Relaxed structures: Bi2SSeTe

The Se and Te atoms of Bi2SSeTe were arranged in different patterns on the sites that they share. All patterns used one cell of 20 atoms with 8 of these sites, and the atoms and the lattice relaxed.

Bi2SSeTe (R3m), R3m order with 100% unlike pairs, relaxed in PBE+D3(BJ) (VASP):
{"group": "R3m", "cell": {"a": 4.171, "c": 28.645}, "sites": [["Bi", "3a", 0, 0, 0.3963], ["Bi", "3a", 0, 0, 0.6067], ["S", "3a", 0, 0, 0.0027], ["Se", "3a", 0, 0, 0.7845], ["Te", "3a", 0, 0, 0.2098]]}

Bi2SSeTe (P2/m), relaxed in PBE+D3(BJ) (VASP):
{"group": "P2/m", "cell": {"a": 7.203, "b": 4.171, "c": 9.898, "beta": 102.99}, "sites": [["Bi", "2m", 0.106, 0, 0.3145], ["Bi", "2n", 0.3858, 0.5, 0.6801], ["S", "1f", 0, 0.5, 0.5], ["S", "1g", 0.5, 0, 0.5], ["Se", "2m", 0.2765, 0, 0.8452], ["Te", "2n", 0.2204, 0.5, 0.1268]]}

Bi2SSeTe (R3m), R3m order with 50% unlike pairs, relaxed in PBE+D3(BJ) (VASP):
{"group": "R3m", "cell": {"a": 8.342, "c": 28.857}, "sites": [["Bi", "3a", 0, 0, 0.1116], ["Bi", "3a", 0, 0, 0.8993], ["Bi", "9b", 0.1695, 0.339, 0.4418], ["Bi", "9b", 0.1701, 0.3403, 0.2306], ["S", "3a", 0, 0, 0.5011], ["S", "9b", 0.0061, 0.503, 0.505], ["Se", "3a", 0, 0, 0.7199], ["Se", "9b", 0.0062, 0.5031, 0.2862], ["Te", "3a", 0, 0, 0.2924], ["Te", "9b", 0.0075, 0.5038, 0.7133]]}

Bi2SSeTe (P21/m), relaxed in PBE+D3(BJ) (VASP):
{"group": "P2_1/m", "cell": {"a": 7.22, "b": 4.169, "c": 9.976, "beta": 104.58}, "sites": [["Bi", "2e", 0.1426, 0.75, 0.6857], ["Bi", "2e", 0.3486, 0.75, 0.3211], ["S", "2e", 0.2467, 0.25, 0.5054], ["Se", "2e", 0.0321, 0.25, 0.8479], ["Te", "2e", 0.4485, 0.25, 0.1315]]}
